Relaxed structures: NiF2

One point defect at a time was put into NiF2: F vacancy; Ni vacancy; F interstitial. The perfect cell has 24 atoms. Its lattice was held, and the atoms relaxed.

A neutral F vacancy in NiF2 (P42/mnm), 24-atom cell, spin-polarized, relaxed in PBEsol:
{"group": "Imm2", "cell": {"a": 6.553, "b": 12.157, "c": 6.553}, "sites": [["F", "2a", 0, 0, 0.3031], ["F", "2a", 0, 0, 0.6968], ["F", "2b", 0, 0.5, 0.6905], ["F", "4d", 0, 0.2464, 0.701], ["F", "4d", 0, 0.2528, 0.3038], ["F", "8e", 0.1951, 0.3768, 0.0047], ["F", "8e", 0.2007, 0.1228, 0.9973], ["Ni", "2a", 0, 0, 0.9995], ["Ni", "2b", 0, 0.5, 0.9939], ["Ni", "4d", 0, 0.1258, 0.5009], ["Ni", "4d", 0, 0.2489, 0.0005], ["Ni", "4d", 0, 0.38, 0.4966]]}

A neutral F interstitial in NiF2 (P42/mnm), 24-atom cell, spin-polarized, relaxed in PBEsol:
{"group": "C2", "cell": {"a": 9.267, "b": 12.157, "c": 6.553, "beta": 135.0}, "sites": [["F", "2b", 0, 0.3778, 0.5], ["F", "4c", 0.0359, 0.8775, 0.7881], ["F", "4c", 0.0546, 0.622, 0.8019], ["F", "4c", 0.0547, 0.133, 0.8019], ["F", "4c", 0.0756, 0.3774, 0.9033], ["F", "4c", 0.224, 0.0098, 0.2673], ["F", "4c", 0.2244, 0.7453, 0.2675], ["F", "4c", 0.2415, 0.7546, 0.673], ["F", "4c", 0.2416, 0.0004, 0.6732], ["Ni", "4c", 0.2222, 0.3775, 0.4989], ["Ni", "4c", 0.2386, 0.7536, 0.9763], ["Ni", "4c", 0.2387, 0.0013, 0.9765], ["Ni", "4c", 0.2499, 0.1275, 0.5]]}
